Relaxed structures: Fe3Pt5

In Fe3Pt5, one Fe atom in 12 (next to 2 Fe and 10 Pt) was replaced by Al or Ni. All runs used one cell of 32 atoms, in which the atoms and the lattice relaxed.

Fe3Pt5 (P2/m), spin-polarized, relaxed in r2SCAN:
{"group": "P2/m", "cell": {"a": 5.445, "b": 3.862, "c": 5.447, "beta": 90.84}, "sites": [["Fe", "1a", 0, 0, 0], ["Fe", "2n", 0.253, 0.5, 0.7448], ["Pt", "1c", 0, 0, 0.5], ["Pt", "1d", 0.5, 0, 0], ["Pt", "1g", 0.5, 0, 0.5], ["Pt", "2n", 0.2357, 0.5, 0.2344]]}

Al substituting for Fe (next to 2 Fe and 10 Pt) in Fe3Pt5 (P2/m), 1 in 12, spin-polarized, relaxed in PBEsol:
32
Lattice="3.7883 -3.8513 3.8222 -3.7883 3.8513 3.8222 -7.5617 -7.6875 -3.8222" pbc="T T T"
Pt -5.803 -7.688 -1.911
Al -7.564 -5.698 -1.911
Pt -3.782 -7.676 -0.011
Pt -5.68 -5.763 0
Pt -1.888 -5.765 -0.002
Pt -7.571 -3.825 0.011
Fe -3.782 -3.848 0
Pt -1.892 -1.927 0.003
Pt -5.771 -7.684 1.911
Pt -1.767 -7.668 1.911
Fe -7.561 -5.751 1.911
Fe -3.785 -5.771 1.911
Fe 0.022 -5.749 1.911
Pt -1.997 -3.853 1.911
Pt -5.563 -3.831 1.911
Fe -0.002 -1.953 1.911
Fe -7.586 -1.906 1.911
Fe -3.775 -1.914 1.911
Pt -5.79 0.001 1.911
Pt -1.747 0.008 1.911
Pt -5.68 -5.763 3.822
Pt -1.888 -5.765 3.824
Pt 0.009 -3.853 3.833
Fe -3.782 -3.848 3.822
Pt -1.892 -1.927 3.819
Pt 1.901 -1.934 3.814
Pt -3.779 -0.002 3.812
Pt -1.887 1.918 3.831
Fe 0.002 -0.052 3.87
Fe -0.002 -1.936 5.733
Pt -1.797 -0.002 5.733
Fe 0.002 -0.052 7.596

Al substituting for Fe (next to 2 Fe and 10 Pt) in Fe3Pt5 (P2/m), 1 in 12, spin-polarized, relaxed in r2SCAN:
32
Lattice="3.8155 -3.8876 3.8653 -3.8155 3.8876 3.8653 -7.6343 -7.7782 -3.8653" pbc="T T T"
Pt -5.879 -7.775 -1.933
Al -7.634 -5.738 -1.933
Pt -5.715 -9.727 -0.004
Pt -3.825 -7.759 -0.012
Pt -9.53 -5.84 0.004
Pt -5.743 -5.832 -0.003
Pt -7.641 -3.872 0.012
Fe -3.82 -3.894 0.002
Pt -5.725 -1.943 0.001
Pt -1.909 -1.949 0.003
Pt -5.823 -7.773 1.933
Pt -1.795 -7.762 1.933
Fe -3.825 -5.856 1.933
Fe -7.634 -5.8 1.933
Fe 0.01 -5.792 1.933
Pt -5.613 -3.882 1.933
Pt -2.019 -3.895 1.933
Fe -7.649 -1.964 1.933
Fe 0.002 -1.997 1.933
Fe -3.808 -1.915 1.933
Pt -5.846 -0.006 1.933
Pt -1.732 0.012 1.933
Pt -5.743 -5.832 3.869
Fe -3.82 -3.894 3.863
Pt 0.007 -3.893 3.88
Pt -5.725 -1.943 3.864
Pt -1.909 -1.949 3.862
Pt -3.808 -0.005 3.851
Fe 0.004 -0.044 3.919
Fe -0.008 -1.998 5.798
Pt -1.813 -0.004 5.798
Fe 0.004 -0.044 7.677

Ni substituting for Fe (next to 2 Fe and 10 Pt) in Fe3Pt5 (P2/m), 1 in 12, spin-polarized, relaxed in PBEsol:
32
Lattice="3.7839 -3.843 3.8167 -3.7839 3.843 3.8167 -7.5494 -7.6674 -3.8167" pbc="T T T"
Pt -5.755 -7.674 -1.908
Ni -7.553 -5.763 -1.908
Fe -3.768 -11.453 0.041
Pt -3.775 -7.672 0.009
Fe -7.552 -7.61 -0.041
Pt -1.886 -5.758 0.004
Pt -5.655 -5.745 0
Pt -7.559 -3.829 -0.009
Fe -3.773 -3.829 0
Pt -1.873 -1.919 -0.004
Pt -5.796 -7.68 1.908
Pt -1.772 -7.674 1.908
Fe -3.794 -5.774 1.908
Fe 0.018 -5.759 1.908
Fe -7.543 -5.725 1.908
Pt -5.556 -3.82 1.908
Pt -1.996 -3.844 1.908
Fe -7.571 -1.934 1.908
Fe -3.76 -1.905 1.908
Fe 0.013 -1.935 1.908
Pt -5.777 -0.009 1.908
Pt -1.786 0.003 1.908
Pt -1.886 -5.758 3.813
Pt -5.655 -5.745 3.817
Fe -3.773 -3.829 3.817
Pt 0.01 -3.85 3.809
Pt -1.873 -1.919 3.821
Pt 1.871 -1.91 3.82
Pt -3.774 -0.007 3.825
Pt -1.913 1.933 3.814
Fe -0.009 -1.979 5.725
Pt -1.75 0.006 5.725

Ni substituting for Fe (next to 2 Fe and 10 Pt) in Fe3Pt5 (P2/m), 1 in 12, spin-polarized, relaxed in r2SCAN:
32
Lattice="3.7916 -3.8937 3.8645 -3.7916 3.8937 3.8645 -7.5974 -7.8009 -3.8645" pbc="T T T"
Pt -5.828 -7.796 -1.932
Ni -7.616 -5.849 -1.932
Fe -7.603 -7.719 -0.058
Pt -3.828 -7.771 0.015
Pt -1.906 -5.851 0.005
Pt -5.721 -5.828 -0.001
Pt -7.62 -3.877 -0.015
Fe -3.797 -3.896 -0.005
Pt -1.857 -1.97 -0.006
Fe -3.811 -11.613 0.058
Pt -5.892 -7.796 1.932
Pt -1.805 -7.792 1.932
Fe -3.834 -5.881 1.932
Fe 0.016 -5.84 1.932
Fe -7.595 -5.724 1.932
Pt -5.589 -3.879 1.932
Pt -2.012 -3.917 1.932
Fe 0.024 -2.062 1.932
Fe -7.615 -1.996 1.932
Fe -3.769 -1.931 1.932
Pt -5.791 -0.031 1.932
Pt -1.757 -0.024 1.932
Pt -1.906 -5.851 3.859
Pt -5.721 -5.828 3.865
Fe -3.797 -3.896 3.87
Pt 0.023 -3.935 3.853
Pt -1.857 -1.97 3.87
Pt 1.871 -1.932 3.868
Pt -3.769 -0.042 3.876
Pt -1.92 1.962 3.861
Fe 0.006 -2.063 5.797
Pt -1.7 -0.003 5.797
